Relaxed structures: TaW2MoSe8

Biaxial strain was applied to TaW2MoSe8 in the (010) plane. Positive strain is tensile. Indices refer to the conventional cell of the ordered crystal (Pmm2). The atoms and the rest of the lattice relaxed, so that the only stress is the imposed one.

TaW2MoSe8 (Pmm2), -1% biaxial strain in the (010) plane, relaxed in PBE+D3(BJ) (VASP):
{"group": "Pmm2", "cell": {"a": 3.284, "b": 12.702, "c": 5.695}, "sites": [["Mo", "1c", 0.5, 0, 0.3323], ["Se", "2g", 0, 0.1321, 0.1669], ["Se", "2g", 0, 0.3637, 0.8359], ["Se", "2h", 0.5, 0.132, 0.6662], ["Se", "2h", 0.5, 0.3677, 0.3308], ["Ta", "1d", 0.5, 0.5, 0.6727], ["W", "1a", 0, 0, 0.8343], ["W", "1b", 0, 0.5, 0.1613]]}

TaW2MoSe8 (Pmm2), +1% biaxial strain in the (010) plane, relaxed in PBE+D3(BJ) (VASP):
{"group": "Pmm2", "cell": {"a": 3.351, "b": 12.613, "c": 5.81}, "sites": [["Mo", "1c", 0.5, 0, 0.3322], ["Se", "2g", 0, 0.1312, 0.1665], ["Se", "2g", 0, 0.3652, 0.8365], ["Se", "2h", 0.5, 0.131, 0.6664], ["Se", "2h", 0.5, 0.3683, 0.3302], ["Ta", "1d", 0.5, 0.5, 0.6712], ["W", "1a", 0, 0, 0.8343], ["W", "1b", 0, 0.5, 0.1631]]}

TaW2MoSe8 (Pmm2), +2% biaxial strain in the (010) plane, relaxed in PBE+D3(BJ) (VASP):
{"group": "Pmm2", "cell": {"a": 3.384, "b": 12.571, "c": 5.868}, "sites": [["Mo", "1c", 0.5, 0, 0.332], ["Se", "2g", 0, 0.1307, 0.1663], ["Se", "2g", 0, 0.3658, 0.8368], ["Se", "2h", 0.5, 0.1305, 0.6665], ["Se", "2h", 0.5, 0.3688, 0.3301], ["Ta", "1d", 0.5, 0.5, 0.6711], ["W", "1a", 0, 0, 0.8343], ["W", "1b", 0, 0.5, 0.1633]]}

TaW2MoSe8 (Pmm2), +2% biaxial strain in the (010) plane, other dimensions held, relaxed in PBE+D3(BJ) (VASP):
{"group": "Pmm2", "cell": {"a": 3.384, "b": 12.657, "c": 5.868}, "sites": [["Mo", "1c", 0.5, 0, 0.3321], ["Se", "2g", 0, 0.1299, 0.1663], ["Se", "2g", 0, 0.3665, 0.8368], ["Se", "2h", 0.5, 0.1297, 0.6665], ["Se", "2h", 0.5, 0.3696, 0.3301], ["Ta", "1d", 0.5, 0.5, 0.6712], ["W", "1a", 0, 0, 0.8343], ["W", "1b", 0, 0.5, 0.1631]]}
